Computed properties of SrFe2TiO6 (R32)

SrFe2TiO6 was built from SrAl2TiO6 (R32; itself made from LaAlO3 by substitution) by replacing Al by Fe.

We optimised the atoms and lattice with plane-wave PBEsol in VASP, keeping the symmetry. For comparison we relaxed it with the machine-learned potential SevenNet-l3i5.

Computing times, on virtual CPUs of a shared server
Method | k-points | One run
PBEsol (VASP) | 7×7×7 | 2.5 min on 2 CPUs
SevenNet-l3i5 | n/a | under 1 s on 1 CPU
One run is the wall time to compute the 10-atom cell from scratch, at fixed geometry with those k-points, plus any analysis of its bands, orbitals and charges, which differs between methods.

A machine-learned potential finds that this structure, once disturbed, distorts and gains at least 129 meV per atom. The density of states is a broadened average over interpolated bands, and can be 20% or more from the value at the Fermi level itself. PBEsol often misses the gap of magnetic compounds like this one. Bulk SrFe2TiO6 was computed with parallel spins. At its relaxed geometry under PBEsol, the lower of two antiparallel starts ends about 55 meV per magnetic atom higher, and no other order was tried.

The crystal is trigonal (R32). Its primitive cell in extended XYZ format, in Å:
10
Lattice="2.6329 1.5201 4.3451 -2.6329 1.5201 4.3451 0 -3.0403 4.3451" pbc="T T T"
O 1.458 -0.514 4.345
O -1.175 -1.006 4.345
O -0.284 1.52 4.345
O 0.942 1.631 6.518
O -1.883 0 6.518
O 0.942 -1.631 6.518
Fe 0 0 9.73
Fe 0 0 3.305
Ti 0 0 6.518
Sr 0 0 0

At 0 K, SevenNet-l3i5 finds it unstable, with imaginary vibration at the zone centre (down to 287i cm⁻¹).

Property | Method and value
Formation energy (eV/atom) | PBEsol gives −2.036
Spin moment per atom (μB) | PBEsol gives 0.60
Volume per atom (Å³) | PBEsol gives 10.43, SevenNet-l3i5 gives 11.72
Density of states at E_F (states/eV per atom) | PBEsol gives 0.44

It has no band gap in PBEsol, and the states at the Fermi level are mainly Fe d.